Relaxed structures: Na5AuO2S

In Na5AuO2S, one Au atom in 4 was replaced by Zn, Ag or Pb. All runs used one cell of 36 atoms, in which the atoms and the lattice relaxed.

Na5AuO2S (P4/mmm), relaxed in PBE (GPAW):
{"group": "P4/mmm", "cell": {"a": 4.588, "c": 8.597}, "sites": [["Au", "1a", 0, 0, 0], ["Na", "1b", 0, 0, 0.5], ["Na", "4i", 0, 0.5, 0.2692], ["O", "2g", 0, 0, 0.2371], ["S", "1d", 0.5, 0.5, 0.5]]}

Zn substituting for Au in Na5AuO2S (P4/mmm), 1 in 4, spin-polarized, relaxed in PBE (GPAW):
{"group": "I4/mmm", "cell": {"a": 9.19, "c": 17.139}, "sites": [["Au", "2b", 0, 0, 0.5], ["Au", "4c", 0, 0.5, 0], ["Na", "4d", 0, 0.5, 0.25], ["Na", "4e", 0, 0, 0.2489], ["Na", "16n", 0, 0.2498, 0.3666], ["Na", "16n", 0, 0.2521, 0.1349], ["O", "4e", 0, 0, 0.1074], ["O", "4e", 0, 0, 0.3809], ["O", "8g", 0, 0.5, 0.1192], ["S", "8f", 0.25, 0.25, 0.25], ["Zn", "2a", 0, 0, 0]]}

Ag substituting for Au in Na5AuO2S (P4/mmm), 1 in 4, relaxed in PBE (GPAW):
{"group": "I4/mmm", "cell": {"a": 9.166, "c": 17.225}, "sites": [["Ag", "2a", 0, 0, 0], ["Au", "2b", 0, 0, 0.5], ["Au", "4c", 0, 0.5, 0], ["Na", "4d", 0, 0.5, 0.25], ["Na", "4e", 0, 0, 0.2499], ["Na", "16n", 0, 0.2494, 0.1357], ["Na", "16n", 0, 0.25, 0.3656], ["O", "4e", 0, 0, 0.1178], ["O", "4e", 0, 0, 0.3816], ["O", "8g", 0, 0.5, 0.1184], ["S", "8f", 0.25, 0.25, 0.25]]}

Pb substituting for Au in Na5AuO2S (P4/mmm), 1 in 4, spin-polarized, relaxed in PBE (GPAW):
36
Lattice="0.0011 9.2122 0.0002 -9.1999 -0.0011 0.0032 4.5975 4.6069 8.5671" pbc="T T T"
O -0.01 9.159 1.902
Na -4.627 2.268 2.005
O -4.611 4.583 2.043
Na -0.016 6.877 2.021
O -4.611 9.162 2.045
O -0.01 4.553 2.051
Na -6.911 4.55 2.307
Na -2.308 4.538 2.291
Na -6.91 9.184 2.325
Na -2.312 9.192 2.322
Na -4.608 6.874 2.409
Na -0.003 2.335 2.791
S -2.236 6.88 4.23
S 2.205 6.88 4.235
Na -4.595 4.208 4.3
Na -0.019 4.993 4.293
Na -0.014 8.814 4.268
Na -4.598 9.598 4.276
S -6.822 11.485 4.331
S -2.382 11.487 4.338
Na -4.62 6.941 5.776
Na 2.296 4.554 6.234
Na -0.025 11.481 6.159
Na -2.302 4.613 6.255
Na -2.303 9.118 6.277
Na 2.3 9.182 6.262
O -0.002 4.557 6.523
O -4.602 9.158 6.517
O -0.001 9.189 6.525
Na -4.565 11.482 6.547
Na 0.06 6.875 6.565
O -4.604 4.552 6.666
Pb 4.57 5.724 8.566
Au 4.593 9.144 8.566
Au -0.007 9.219 8.568
Au -0.007 13.74 8.568
